Relaxed structures: RhPd8

Films of RhPd8 were cut with (100) or (110) faces. Each has the bulk's composition, and bare surfaces. Indices refer to the conventional cell of the ordered crystal (I4/mmm). On the cubic axes of the simpler crystal in which Rh and Pd aren't told apart, (100) is of the type {110} and (110) is of the type {100}. The in-plane lattice was held at the bulk's, and all atoms relaxed.

The (100) surface of RhPd8 (I4/mmm), 8.2 Å film, relaxed in r2SCAN:
18
Lattice="8.2655 0 0 0 3.8945 0 0 0 19.8585" pbc="T T F"
Pd 0 0 6.609
Pd 2.79 0 6.559
Pd 5.476 0 6.559
Pd 1.406 1.947 7.814
Rh 4.133 1.947 7.82
Pd 6.859 1.947 7.814
Pd 2.764 0 9.24
Pd 5.502 0 9.24
Pd 0 0 9.282
Pd 1.369 1.947 10.618
Pd 4.133 1.947 10.576
Pd 6.896 1.947 10.618
Rh 0 0 12.038
Pd 2.726 0 12.044
Pd 5.539 0 12.044
Pd 4.133 1.947 13.249
Pd 1.343 1.947 13.3
Pd 6.922 1.947 13.3

The (100) surface of RhPd8 (I4/mmm), 8.2 Å film, relaxed in PBEsol:
18
Lattice="8.2026 0 0 0 3.8616 0 0 0 19.8585" pbc="T T F"
Pd 0 0 6.62
Pd 2.765 0 6.586
Pd 5.438 0 6.586
Pd 1.39 1.931 7.831
Rh 4.101 1.931 7.84
Pd 6.813 1.931 7.831
Pd 2.743 0 9.249
Pd 5.459 0 9.249
Pd 0 0 9.28
Pd 1.358 1.931 10.61
Pd 4.101 1.931 10.578
Pd 6.845 1.931 10.61
Rh 0 0 12.019
Pd 2.711 0 12.027
Pd 5.491 0 12.027
Pd 4.101 1.931 13.239
Pd 1.337 1.931 13.272
Pd 6.866 1.931 13.272

The (110) surface of RhPd8 (I4/mmm), 11.6 Å film, relaxed in r2SCAN:
18
Lattice="3.8945 0 0 -1.9473 5.8446 0 0 0 22.6507" pbc="T T F"
Pd 0 0 6.507
Pd 1.947 1.929 6.503
Pd 0 3.916 6.503
Rh 1.947 0 8.401
Pd 0 1.946 8.417
Pd 1.947 3.899 8.417
Pd 0 0 10.325
Pd 1.947 1.933 10.347
Pd 0 3.912 10.347
Pd 1.947 0 12.325
Pd 0 1.933 12.303
Pd 1.947 3.912 12.303
Rh 0 0 14.249
Pd 1.947 1.946 14.233
Pd 0 3.899 14.233
Pd 1.947 0 16.143
Pd 0 1.929 16.147
Pd 1.947 3.916 16.147

The (110) surface of RhPd8 (I4/mmm), 11.6 Å film, relaxed in PBEsol:
18
Lattice="3.8616 0 0 -1.9308 5.8001 0 0 0 22.6507" pbc="T T F"
Pd 0 0 6.547
Pd 1.931 1.919 6.543
Pd 0 3.881 6.543
Rh 1.931 0 8.42
Pd 0 1.929 8.438
Pd 1.931 3.871 8.438
Pd 0 0 10.337
Pd 1.931 1.92 10.355
Pd 0 3.88 10.355
Pd 1.931 0 12.314
Pd 0 1.92 12.296
Pd 1.931 3.88 12.296
Rh 0 0 14.231
Pd 1.931 1.929 14.213
Pd 0 3.871 14.213
Pd 1.931 0 16.104
Pd 0 1.919 16.108
Pd 1.931 3.881 16.108
